Relaxed structures: SrMg2CO

Biaxial strain was applied to SrMg2CO in the (10-10) plane. Positive strain is tensile. Indices refer to the conventional cell of the ordered crystal (P3m1). The atoms and the rest of the lattice relaxed, so that the only stress is the imposed one.

SrMg2CO (P3m1), -0.8% biaxial strain in the (10-10) plane, relaxed in PBEsol (VASP):
{"group": "Cm", "cell": {"a": 6.503, "b": 3.705, "c": 6.354, "beta": 90.34}, "sites": [["C", "2a", 0.1674, 0.5, 0.7261], ["Mg", "2a", 0.1658, 0.5, 0.3773], ["Mg", "2a", 0.4993, 0.5, 0.6378], ["O", "2a", 0.4987, 0.5, 0.2867], ["Sr", "2a", 0.3355, 0, 0.972]]}

SrMg2CO (P3m1), -1.6% biaxial strain in the (10-10) plane, relaxed in PBEsol (VASP):
{"group": "Cm", "cell": {"a": 6.534, "b": 3.675, "c": 6.302, "beta": 90.62}, "sites": [["C", "2a", 0.168, 0.5, 0.7267], ["Mg", "2a", 0.1651, 0.5, 0.3766], ["Mg", "2a", 0.4987, 0.5, 0.6379], ["O", "2a", 0.4977, 0.5, 0.2853], ["Sr", "2a", 0.3371, 0, 0.9734]]}

SrMg2CO (P3m1), -2.4% biaxial strain in the (10-10) plane, relaxed in PBEsol (VASP) (doubtful):
{"group": "Cm", "cell": {"a": 6.569, "b": 3.646, "c": 6.251, "beta": 90.88}, "sites": [["C", "2a", 0.1685, 0.5, 0.7273], ["Mg", "2a", 0.1645, 0.5, 0.3759], ["Mg", "2a", 0.498, 0.5, 0.6379], ["O", "2a", 0.4972, 0.5, 0.2841], ["Sr", "2a", 0.3385, 0, 0.9748]]}

SrMg2CO (P3m1), -2.4% biaxial strain in the (10-10) plane, other dimensions held, relaxed in PBEsol (VASP):
{"group": "Cm", "cell": {"a": 6.47, "b": 3.646, "c": 6.251, "beta": 90.0}, "sites": [["C", "2a", 0.1673, 0.5, 0.7273], ["Mg", "2a", 0.1667, 0.5, 0.3756], ["Mg", "2a", 0.4984, 0.5, 0.6385], ["O", "2a", 0.0001, 0, 0.2832], ["Sr", "2a", 0.3341, 0, 0.9754]]}
